Computed properties of ZrGe2Hf3N8 (Pm)

This crystal was modelled from Ge3Si3N8 (Pm; itself made from Si3N4 by substitution) by replacing 33.3% of the Ge by Zr in an ordered pattern, then replacing Si by Hf.

How was it computed?
PBEsol: plane-wave DFT (our DFT code), gave the structure
HSE06@PBE: hybrid DFT (GPAW), at the PBEsol geometry
PET-MAD-S 1.6: machine-learned potential, relaxed for itself

Computing times, on virtual CPUs of a shared Intel Xeon (Granite Rapids) server
Method | k-points | One run
PBEsol (our DFT code) | 4×8×4 | 3.9 min on 2 CPUs
r2SCAN (VASP) | 4×8×4 | not given
HSE06@PBE (GPAW) | 2×5×2 | not given
PET-MAD-S 1.6 | n/a | under 1 s on 1 CPU
One run is the wall time to compute the 14-atom cell from scratch, at fixed geometry with those k-points, plus any analysis of its bands, orbitals and charges, which differs between methods.

What does the calculation predict?
Property | Method and value
Band gap (eV) | PBEsol gives 1.49, HSE06@PBE gives 2.63
Formation energy (eV/atom) | PBEsol gives −0.983, PET-MAD-S 1.6 gives −1.116
Volume per atom (Å³) | PBEsol gives 15.03, PET-MAD-S 1.6 gives 15.18
Mean static permittivity | PBEsol gives 13.4
Bulk modulus (GPa) | PBEsol gives 107
Mean electronic permittivity | PBEsol gives 6.53

In PBEsol the gap is nearly direct; the valence edge is mainly N p.

What is known of its stability?
At 0 K, PBEsol finds no imaginary vibration at the zone centre, though PET-MAD-S 1.6 finds it unstable against strain.

Where are the atoms?
The crystal is monoclinic (Pm). Its primitive cell in POSCAR format:
ZrGe2Hf3N8
1.0
-4.4448 0 -7.6927
0 -3.3652 0
-3.8759 0 7.3628
N Hf Zr Ge
8 3 1 2
Direct
0.6381 0 0.3333
0.3401 0.5 0.6367
0.0079 0 0.6408
0.7253 0.5 0.7166
0.3297 0.5 0.014
0.6709 0 0.0147
0.0008 0.5 0.3316
0.2755 0 0.2894
0.7655 0 0.6155
0.1623 0.5 0.7177
0.8545 0 0.2944
0.5992 0.5 0.8598
0.398 0 0.159
0.2321 0.5 0.3767

Zr has 4 N at 2.01 to 2.05 Å; Ge has 4 N at 1.83 to 1.97 Å.